Relaxed structures: In2CO

Films of In2CO with (11-20) faces were cut to different thicknesses. Each has the bulk's composition, and bare surfaces. Indices refer to the conventional cell of the ordered crystal (R3m). On the cubic axes of the simpler crystal in which C and O aren't told apart, (11-20) is of the type {110}. The in-plane lattice was held at the bulk's, and all atoms relaxed.

The (11-20) surface of In2CO (R3m), 3.7 Å film, relaxed in PBE:
8
Lattice="6.2234 -0.0012 0 -2.1716 5.9875 0 0 0 14.8382" pbc="T T F"
C 3.137 0.069 6.175
In -0.906 5.208 6.727
In 3.08 2.027 7.047
O 4.891 3.172 6.963
In 1.994 5.021 7.791
O 5.977 0.179 7.875
In 0.18 2.214 8.112
C 2.051 3.062 8.663

The (11-20) surface of In2CO (R3m), 5.5 Å film, relaxed in PBE:
12
Lattice="6.2234 -0.0012 0 -2.1716 5.9875 0 0 0 16.6765" pbc="T T F"
C 3.244 0.012 6.226
In -0.852 5.136 6.61
In 3.013 2.104 6.705
O 4.935 3.094 6.76
O 6.152 0.061 8.338
In -0.041 2.248 8.338
C 1.94 3.114 8.338
In 1.875 5.312 8.338
O 4.935 3.094 9.917
In 3.013 2.104 9.972
In -0.852 5.136 10.067
C 3.244 0.012 10.45

The (11-20) surface of In2CO (R3m), 7.4 Å film, relaxed in PBE:
16
Lattice="6.2234 -0.0012 0 -2.1716 5.9875 0 0 0 18.5147" pbc="T T F"
C 1.066 5.978 6.195
In -0.856 5.137 6.632
In 3.024 2.055 6.781
O 4.936 3.097 6.896
In 1.874 5.268 8.239
O 6.168 0.052 8.308
In 0.007 2.271 8.376
C 2.015 3.081 8.382
C 3.101 0.087 10.133
In -1.079 5.265 10.139
O 5.082 3.046 10.206
In 2.96 2.274 10.276
O 6.021 0.104 11.619
In 1.938 5.048 11.734
In 0.23 2.143 11.882
C 2.152 2.984 12.32

The (11-20) surface of In2CO (R3m), 9.2 Å film, relaxed in PBE:
20
Lattice="6.2234 -0.0012 0 -2.1716 5.9875 0 0 0 20.353" pbc="T T F"
C 1.08 5.957 6.212
In -0.84 5.109 6.634
In 3.022 2.037 6.751
O 4.932 3.075 6.882
C 1.996 3.08 8.326
In 1.879 5.264 8.284
O 6.187 0.039 8.392
In -0.002 2.263 8.377
C 3.182 0.075 10.176
In 2.932 2.274 10.176
O 5.089 3.046 10.176
In -1.045 5.31 10.176
O 6.187 0.039 11.961
In -0.002 2.263 11.976
C 1.996 3.08 12.027
In 1.879 5.264 12.069
O 4.932 3.075 13.471
In 3.022 2.037 13.602
In -0.84 5.109 13.719
C 1.08 5.957 14.141
